Relaxed structures: LaAu

Shear strain was applied to LaAu between [100] and [001]. The strain is the decrease of the right angle between them, in hundredths of a radian. Only the atoms relaxed in the strained cells.

LaAu (Cmcm), +2.25% shear strain between [100] and [001], relaxed in r2SCAN (VASP):
{"group": "C2/c", "cell": {"a": 3.981, "b": 11.535, "c": 4.821, "beta": 91.29}, "sites": [["Au", "4e", 0, 0.4125, 0.75], ["La", "4e", 0, 0.1348, 0.75]]}

LaAu (Cmcm), +2.25% shear strain between [100] and [001], relaxed in PBEsol (Quantum ESPRESSO):
{"group": "C2/c", "cell": {"a": 3.934, "b": 11.366, "c": 4.761, "beta": 91.29}, "sites": [["Au", "4e", 0, 0.4147, 0.75], ["La", "4e", 0, 0.1361, 0.75]]}

LaAu (Cmcm), +4.5% shear strain between [100] and [001], relaxed in r2SCAN (VASP):
{"group": "C2/c", "cell": {"a": 3.982, "b": 11.535, "c": 4.821, "beta": 92.58}, "sites": [["Au", "4e", 0, 0.4125, 0.75], ["La", "4e", 0, 0.1348, 0.75]]}

LaAu (Cmcm), +4.5% shear strain between [100] and [001], relaxed in PBEsol (Quantum ESPRESSO):
{"group": "C2/c", "cell": {"a": 3.935, "b": 11.366, "c": 4.762, "beta": 92.58}, "sites": [["Au", "4e", 0, 0.4147, 0.75], ["La", "4e", 0, 0.1362, 0.75]]}

LaAu (Cmcm), +6.75% shear strain between [100] and [001], relaxed in r2SCAN (VASP):
{"group": "C2/c", "cell": {"a": 3.983, "b": 11.535, "c": 4.823, "beta": 93.87}, "sites": [["Au", "4e", 0, 0.4125, 0.75], ["La", "4e", 0, 0.1349, 0.75]]}

LaAu (Cmcm), +6.75% shear strain between [100] and [001], relaxed in PBEsol (Quantum ESPRESSO):
{"group": "C2/c", "cell": {"a": 3.936, "b": 11.366, "c": 4.763, "beta": 93.87}, "sites": [["Au", "4e", 0, 0.4149, 0.75], ["La", "4e", 0, 0.1363, 0.75]]}
